Relaxed structures: KAgC2

In KAgC2, a fraction x of the Ag atoms was replaced by Au. Every composition used one cell of 16 atoms with 4 of these sites, and the atoms and the lattice relaxed.

KAgC2 (P42/mmc), relaxed in HSE06 (VASP):
{"group": "P4_2/mmc", "cell": {"a": 5.253, "c": 7.611}, "sites": [["Ag", "2b", 0.5, 0.5, 0], ["C", "4k", 0.1177, 0.5, 0.5], ["K", "2e", 0, 0, 0.25]]}

KAgC2 (P42/mmc), relaxed in PBEsol (VASP):
{"group": "P4_2/mmc", "cell": {"a": 5.203, "c": 7.224}, "sites": [["Ag", "2b", 0.5, 0.5, 0], ["C", "4k", 0.1198, 0.5, 0.5], ["K", "2e", 0, 0, 0.25]]}

K4Ag3AuC8 (Fmmm), relaxed in PBEsol (VASP):
{"group": "Fmmm", "cell": {"a": 10.342, "b": 10.411, "c": 14.513}, "sites": [["Ag", "4a", 0, 0, 0], ["Ag", "8i", 0, 0, 0.2523], ["Au", "4b", 0, 0, 0.5], ["C", "8g", 0.1884, 0, 0.5], ["C", "8g", 0.191, 0, 0], ["C", "16m", 0, 0.1901, 0.2508], ["K", "16j", 0.25, 0.25, 0.125]]}

K4Ag3AuC8 (Fmmm), relaxed in r2SCAN (VASP):
{"group": "Fmmm", "cell": {"a": 10.388, "b": 10.475, "c": 14.495}, "sites": [["Ag", "4a", 0, 0, 0], ["Ag", "8i", 0, 0, 0.2505], ["Au", "4b", 0, 0, 0.5], ["C", "8g", 0.1886, 0, 0.5], ["C", "8g", 0.192, 0, 0], ["C", "16m", 0, 0.1908, 0.25], ["K", "16j", 0.25, 0.25, 0.1249]]}

K2AgAuC4 (Pmmm), relaxed in HSE06 (VASP):
{"group": "Pmmm", "cell": {"a": 5.162, "b": 5.258, "c": 7.704}, "sites": [["Ag", "1h", 0.5, 0.5, 0.5], ["Au", "1f", 0.5, 0.5, 0], ["C", "2k", 0.1196, 0.5, 0], ["C", "2p", 0.5, 0.1176, 0.5], ["K", "2q", 0, 0, 0.2506]]}

K2AgAuC4 (Pmmm), relaxed in PBEsol (VASP):
{"group": "Pmmm", "cell": {"a": 5.137, "b": 5.207, "c": 7.293}, "sites": [["Ag", "1h", 0.5, 0.5, 0.5], ["Au", "1f", 0.5, 0.5, 0], ["C", "2k", 0.1213, 0.5, 0], ["C", "2p", 0.5, 0.1197, 0.5], ["K", "2q", 0, 0, 0.2501]]}

K2AgAuC4 (Pmmm), relaxed in r2SCAN (VASP):
{"group": "Pmmm", "cell": {"a": 5.151, "b": 5.239, "c": 7.3}, "sites": [["Ag", "1h", 0.5, 0.5, 0.5], ["Au", "1f", 0.5, 0.5, 0], ["C", "2k", 0.1203, 0.5, 0], ["C", "2p", 0.5, 0.1184, 0.5], ["K", "2q", 0, 0, 0.2497]]}

K4AgAu3C8 (Fmmm), relaxed in PBEsol (VASP):
{"group": "Fmmm", "cell": {"a": 10.275, "b": 10.346, "c": 14.677}, "sites": [["Ag", "4a", 0, 0, 0], ["Au", "4b", 0, 0, 0.5], ["Au", "8i", 0, 0, 0.2484], ["C", "8h", 0, 0.1884, 0.5], ["C", "8h", 0, 0.1911, 0], ["C", "16n", 0.1894, 0, 0.2492], ["K", "16j", 0.25, 0.25, 0.125]]}

K4AgAu3C8 (Fmmm), relaxed in r2SCAN (VASP):
{"group": "Fmmm", "cell": {"a": 10.302, "b": 10.392, "c": 14.724}, "sites": [["Ag", "4a", 0, 0, 0], ["Au", "4b", 0, 0, 0.5], ["Au", "8i", 0, 0, 0.2478], ["C", "8h", 0, 0.1886, 0.5], ["C", "8h", 0, 0.1921, 0], ["C", "16n", 0.1899, 0, 0.2489], ["K", "16j", 0.25, 0.25, 0.1251]]}

KAuC2 (P42/mmc), relaxed in HSE06 (VASP):
{"group": "P4_2/mmc", "cell": {"a": 5.164, "c": 7.819}, "sites": [["Au", "2b", 0.5, 0.5, 0], ["C", "4k", 0.1196, 0.5, 0.5], ["K", "2e", 0, 0, 0.25]]}

KAuC2 (P42/mmc), relaxed in PBEsol (VASP):
{"group": "P4_2/mmc", "cell": {"a": 5.139, "c": 7.388}, "sites": [["Au", "2b", 0.5, 0.5, 0], ["C", "4k", 0.1213, 0.5, 0.5], ["K", "2e", 0, 0, 0.25]]}
